Orthorhombic Ni4HfZrSi4 from first principles

This crystal was modelled from Co4HfZrSi4 (Cmmm; itself made from Co2HfSi2 by substitution) by replacing Co by Ni.

Method
The geometry is from PBEsol (VASP, 450 eV cutoff) under symmetry constraints. Values from the machine-learned potential MACE-MPA-0 follow a separate relaxation.

Computing times, on virtual CPUs of a shared server
Method | k-points | One run
PBEsol (VASP) | 7×7×6 | 2.8 min on 2 CPUs
SCAN (VASP) | 7×7×6 | 6.2 min on 6 CPUs
MACE-MPA-0 | n/a | under 1 s on 1 CPU
One run is the wall time to compute the 10-atom cell from scratch, at fixed geometry with those k-points, plus any analysis of its bands, orbitals and charges, which differs between methods.

The density of states is a broadened average over interpolated bands, and can be 20% or more from the value at the Fermi level itself. The properties listed below are for a state with no moment on Ni.

Structure
The crystal is orthorhombic (Cmmm). Its primitive cell in POSCAR format:
Ni4HfZrSi4
1.0
2.6329 -4.8066 0
2.6329 4.8066 0
0 0 5.2635
Si Ni Zr Hf
4 4 1 1
Direct
0.3801 0.6199 0
0.6199 0.3801 0
0.8804 0.1196 0.5
0.1196 0.8804 0.5
0.5 0 0.7493
0 0.5 0.7493
0 0.5 0.2507
0.5 0 0.2507
0 0 0
0.5 0.5 0.5

Stability
At 0 K, MACE-MPA-0 finds no imaginary vibration in a supercell of 80 atoms.

Properties
Formation energy (eV/atom): PBEsol gives −0.869, MACE-MPA-0 gives −0.802
Volume per atom (Å³): PBEsol gives 13.32, MACE-MPA-0 gives 13.70
Bulk modulus (GPa): MACE-MPA-0 gives 160
Density of states within 0.4 eV of E_F (states/eV per atom): PBEsol gives 0.54

It has no band gap in PBEsol, and the states at the Fermi level are mainly Ni d.